Relaxed structures: La4Pt3Au

One point defect at a time was put into La4Pt3Au: La vacancy (next to 4 Au and 3 Pt); La vacancy (next to 7 Pt); La interstitial. The perfect cell has 32 atoms. Its lattice was held, and the atoms relaxed.

A neutral La vacancy (next to 4 Au and 3 Pt) in La4Pt3Au (Pmm2), 32-atom cell, relaxed in r2SCAN:
{"group": "Fmm2", "cell": {"a": 9.253, "b": 16.016, "c": 22.361}, "sites": [["Au", "16e", 0.2464, 0.1261, 0.9746], ["La", "4a", 0, 0, 0.4982], ["La", "8b", 0.25, 0.25, 0.3598], ["La", "8c", 0, 0.1237, 0.252], ["La", "8c", 0, 0.1251, 0.7471], ["La", "8c", 0, 0.2481, 0.4998], ["La", "8d", 0.2321, 0, 0.8653], ["La", "16e", 0.2429, 0.1232, 0.1161], ["Pt", "4a", 0, 0, 0.1519], ["Pt", "4a", 0, 0, 0.6312], ["Pt", "8b", 0.25, 0.25, 0.2246], ["Pt", "8c", 0, 0.1202, 0.3861], ["Pt", "8c", 0, 0.133, 0.8833], ["Pt", "8c", 0, 0.2482, 0.6334], ["Pt", "8d", 0.2427, 0, 0.7299]]}

A neutral La vacancy (next to 7 Pt) in La4Pt3Au (Pmm2), 32-atom cell, relaxed in r2SCAN:
{"group": "Fmm2", "cell": {"a": 9.253, "b": 16.016, "c": 22.361}, "sites": [["Au", "8b", 0.25, 0.25, 0.0964], ["Au", "8d", 0.2431, 0, 0.1034], ["La", "4a", 0, 0, 0.8738], ["La", "8b", 0.25, 0.25, 0.2412], ["La", "8c", 0, 0.1228, 0.6274], ["La", "8c", 0, 0.1259, 0.1226], ["La", "8c", 0, 0.2466, 0.3748], ["La", "8d", 0.2289, 0, 0.2518], ["La", "16e", 0.2441, 0.1227, 0.4825], ["Pt", "4a", 0, 0, 0.0087], ["Pt", "4a", 0, 0, 0.5278], ["Pt", "8c", 0, 0.1215, 0.7595], ["Pt", "8c", 0, 0.1334, 0.2579], ["Pt", "8c", 0, 0.2497, 0.0101], ["Pt", "16e", 0.2379, 0.1322, 0.8506]]}

A neutral La interstitial in La4Pt3Au (Pmm2), 32-atom cell, relaxed in r2SCAN:
33
Lattice="-8.0082 -4.6265 0 8.0082 -4.6265 0 0 4.6265 11.1803" pbc="T T T"
La -0.046 0 0.162
Au 1.981 -6.987 0.509
Au -1.998 -6.881 0.465
La 3.92 -4.627 0.506
Au -1.998 -2.373 0.465
Au 1.981 -2.266 0.509
Pt -6.069 -4.627 2.482
Pt -2.09 -4.627 2.519
Pt 1.93 -4.627 2.585
Pt 5.999 -4.627 2.567
La -0.08 -6.853 3.048
La -0.08 -2.4 3.048
La -4.043 -2.402 3.157
La 3.965 -2.225 3.157
La 1.784 0 5.344
La -2.002 0 5.419
La -2.032 -4.627 5.525
La 1.958 -4.627 5.489
Pt -0.052 -2.319 5.946
Pt -0.052 2.319 5.946
Pt -4.109 -2.383 6.15
Pt 3.899 -2.244 6.15
Pt -0.083 -4.627 7.915
Pt -4.05 0 8.044
Pt 0.302 0 8.092
La 3.466 0 8.141
La -1.925 -1.988 8.387
La -1.925 1.988 8.387
La 1.801 -2.645 8.531
La -6.207 -1.981 8.531
Pt 5.75 0 9.539
La 0.11 0 11.102
La -4.011 0 11.155
